Relaxed structures: AgCd2InS4

Biaxial strain was applied to AgCd2InS4 in the (001) plane. Positive strain is tensile. The atoms and the rest of the lattice relaxed, so that the only stress is the imposed one.

AgCd2InS4 (I-42m), relaxed in r2SCAN+D3(BJ)-ATM (our DFT code):
{"group": "I-42m", "cell": {"a": 5.871, "c": 11.473}, "sites": [["Ag", "2a", 0, 0, 0], ["Cd", "4d", 0, 0.5, 0.25], ["In", "2b", 0, 0, 0.5], ["S", "8i", 0.244, 0.244, 0.6231]]}

AgCd2InS4 (I-42m), relaxed in LDA (CP2K):
{"group": "I-42m", "cell": {"a": 5.778, "c": 11.438}, "sites": [["Ag", "2a", 0, 0, 0], ["Cd", "4d", 0, 0.5, 0.25], ["In", "2b", 0, 0, 0.5], ["S", "8i", 0.2482, 0.2482, 0.6219]]}

AgCd2InS4 (I-42m), -1.5% biaxial strain in the (001) plane, relaxed in r2SCAN (our DFT code):
{"group": "I-42m", "cell": {"a": 5.804, "c": 11.782}, "sites": [["Ag", "2a", 0, 0, 0], ["Cd", "4d", 0, 0.5, 0.25], ["In", "2b", 0, 0, 0.5], ["S", "8i", 0.2442, 0.2442, 0.6231]]}

AgCd2InS4 (I-42m), -1.5% biaxial strain in the (001) plane, relaxed in PBEsol (our DFT code):
{"group": "I-42m", "cell": {"a": 5.731, "c": 11.728}, "sites": [["Ag", "2a", 0, 0, 0], ["Cd", "4d", 0, 0.5, 0.25], ["In", "2b", 0, 0, 0.5], ["S", "8i", 0.2477, 0.2477, 0.6228]]}

AgCd2InS4 (I-42m), -1.5% biaxial strain in the (001) plane, relaxed in HSE06 (our DFT code):
{"group": "I-42m", "cell": {"a": 5.816, "c": 11.793}, "sites": [["Ag", "2a", 0, 0, 0], ["Cd", "4d", 0, 0.5, 0.25], ["In", "2b", 0, 0, 0.5], ["S", "8i", 0.2427, 0.2427, 0.6234]]}

AgCd2InS4 (I-42m), -1.5% biaxial strain in the (001) plane, relaxed in LDA (CP2K):
{"group": "I-42m", "cell": {"a": 5.692, "c": 11.691}, "sites": [["Ag", "2a", 0, 0, 0], ["Cd", "4d", 0, 0.5, 0.25], ["In", "2b", 0, 0, 0.5], ["S", "8i", 0.2487, 0.2487, 0.622]]}

AgCd2InS4 (I-42m), -3% biaxial strain in the (001) plane, relaxed in r2SCAN (our DFT code):
{"group": "I-42m", "cell": {"a": 5.716, "c": 12.034}, "sites": [["Ag", "2a", 0, 0, 0], ["Cd", "4d", 0, 0.5, 0.25], ["In", "2b", 0, 0, 0.5], ["S", "8i", 0.2448, 0.2448, 0.6231]]}

AgCd2InS4 (I-42m), -3% biaxial strain in the (001) plane, relaxed in PBEsol (our DFT code):
{"group": "I-42m", "cell": {"a": 5.644, "c": 11.976}, "sites": [["Ag", "2a", 0, 0, 0], ["Cd", "4d", 0, 0.5, 0.25], ["In", "2b", 0, 0, 0.5], ["S", "8i", 0.2482, 0.2482, 0.6228]]}

AgCd2InS4 (I-42m), -3% biaxial strain in the (001) plane, relaxed in HSE06 (our DFT code):
{"group": "I-42m", "cell": {"a": 5.728, "c": 12.033}, "sites": [["Ag", "2a", 0, 0, 0], ["Cd", "4d", 0, 0.5, 0.25], ["In", "2b", 0, 0, 0.5], ["S", "8i", 0.2433, 0.2433, 0.6233]]}

AgCd2InS4 (I-42m), -3% biaxial strain in the (001) plane, relaxed in LDA (CP2K):
{"group": "I-42m", "cell": {"a": 5.605, "c": 11.939}, "sites": [["Ag", "2a", 0, 0, 0], ["Cd", "4d", 0, 0.5, 0.25], ["In", "2b", 0, 0, 0.5], ["S", "8i", 0.2491, 0.2491, 0.6221]]}

AgCd2InS4 (I-42m), -4.5% biaxial strain in the (001) plane, relaxed in r2SCAN (our DFT code):
{"group": "I-42m", "cell": {"a": 5.627, "c": 12.278}, "sites": [["Ag", "2a", 0, 0, 0], ["Cd", "4d", 0, 0.5, 0.25], ["In", "2b", 0, 0, 0.5], ["S", "8i", 0.2453, 0.2453, 0.6231]]}

AgCd2InS4 (I-42m), -4.5% biaxial strain in the (001) plane, relaxed in PBEsol (our DFT code):
{"group": "I-42m", "cell": {"a": 5.557, "c": 12.219}, "sites": [["Ag", "2a", 0, 0, 0], ["Cd", "4d", 0, 0.5, 0.25], ["In", "2b", 0, 0, 0.5], ["S", "8i", 0.2487, 0.2487, 0.6228]]}

AgCd2InS4 (I-42m), -4.5% biaxial strain in the (001) plane, relaxed in r2SCAN+D3(BJ)-ATM (our DFT code):
{"group": "I-42m", "cell": {"a": 5.607, "c": 12.239}, "sites": [["Ag", "2a", 0, 0, 0], ["Cd", "4d", 0, 0.5, 0.25], ["In", "2b", 0, 0, 0.5], ["S", "8i", 0.2456, 0.2456, 0.6231]]}

AgCd2InS4 (I-42m), -4.5% biaxial strain in the (001) plane, relaxed in HSE06 (our DFT code):
{"group": "I-42m", "cell": {"a": 5.639, "c": 12.267}, "sites": [["Ag", "2a", 0, 0, 0], ["Cd", "4d", 0, 0.5, 0.25], ["In", "2b", 0, 0, 0.5], ["S", "8i", 0.2439, 0.2439, 0.6233]]}

AgCd2InS4 (I-42m), -4.5% biaxial strain in the (001) plane, relaxed in LDA (CP2K):
{"group": "I-42m", "cell": {"a": 5.518, "c": 12.181}, "sites": [["Ag", "2a", 0, 0, 0], ["Cd", "4d", 0, 0.5, 0.25], ["In", "2b", 0, 0, 0.5], ["S", "8i", 0.2495, 0.2495, 0.6222]]}

AgCd2InS4 (I-42m), -4.5% biaxial strain in the (001) plane, other dimensions held, relaxed in r2SCAN (our DFT code):
{"group": "I-42m", "cell": {"a": 5.627, "c": 11.523}, "sites": [["Ag", "2a", 0, 0, 0], ["Cd", "4d", 0, 0.5, 0.25], ["In", "2b", 0, 0, 0.5], ["S", "8i", 0.2467, 0.2467, 0.623]]}

AgCd2InS4 (I-42m), -4.5% biaxial strain in the (001) plane, other dimensions held, relaxed in PBEsol (our DFT code):
{"group": "I-42m", "cell": {"a": 5.557, "c": 11.474}, "sites": [["Ag", "2a", 0, 0, 0], ["Cd", "4d", 0, 0.5, 0.25], ["In", "2b", 0, 0, 0.5], ["S", "8i", 0.2495, 0.2495, 0.6229]]}

AgCd2InS4 (I-42m), -4.5% biaxial strain in the (001) plane, other dimensions held, relaxed in HSE06 (our DFT code):
{"group": "I-42m", "cell": {"a": 5.639, "c": 11.547}, "sites": [["Ag", "2a", 0, 0, 0], ["Cd", "4d", 0, 0.5, 0.25], ["In", "2b", 0, 0, 0.5], ["S", "8i", 0.2456, 0.2456, 0.6232]]}

AgCd2InS4 (I-42m), -4.5% biaxial strain in the (001) plane, other dimensions held, relaxed in LDA (CP2K):
{"group": "I-42m", "cell": {"a": 5.518, "c": 11.438}, "sites": [["Ag", "2a", 0, 0, 0], ["Cd", "4d", 0, 0.5, 0.25], ["In", "2b", 0, 0, 0.5], ["S", "8i", 0.2498, 0.2498, 0.1223]]}
